HfZr2VTe8 (P3m1)

This crystal was derived from HfZr2TiS8 (P3m1; itself made from HfS2 by substitution) by replacing Ti by V, then replacing S by Te.

Method
rev-vdW-DF2: plane-wave DFT (VASP), gave the structure
LAK: meta-GGA DFT (VASP), at the rev-vdW-DF2 geometry

Computing times, on virtual CPUs of a shared server
Method | k-points | One run
rev-vdW-DF2 (VASP) | 9×9×1 | 5.5 min on 16 CPUs
LAK (VASP) | 9×9×1 | 25 min on 12 CPUs
One run is the wall time to compute the 12-atom cell from scratch, at fixed geometry with those k-points, plus any analysis of its bands, orbitals and charges, which differs between methods.

A machine-learned potential finds that this structure, once disturbed, distorts and gains at least 9 meV per atom. The density of states is a broadened average over interpolated bands, and can be 20% or more from the value at the Fermi level itself. The spins were started parallel, and another order may lie lower.

Structure
Trigonal, P3m1 (No. 156), with a = 3.877 Å, c = 26.219 Å
Te 1c (2/3, 1/3, 0.1898), 1b (1/3, 2/3, 0.0745), 1c (2/3, 1/3, 0.4243), 1b (1/3, 2/3, 0.3105), 1c (2/3, 1/3, 0.6798), 1b (1/3, 2/3, 0.5644), 1c (2/3, 1/3, 0.9370), 1b (1/3, 2/3, 0.8199)
V 1a (0, 0, 0.2501)
Zr 1a (0, 0, 0.4945), 1a (0, 0, 0.7499)
Hf 1a (0, 0, 0.0056)

Properties
Method | Formation energy (eV/atom) | Spin moment per atom (μB) | Volume per atom (Å³) | Density of states within 0.4 eV of E_F (states/eV per atom)
rev-vdW-DF2 | −0.716 | 0.11 | 28.43 | 0.48
LAK | n/a | 0.12 | n/a | 0.35

It has no band gap in rev-vdW-DF2, and the states at the Fermi level are mainly V d and Te p.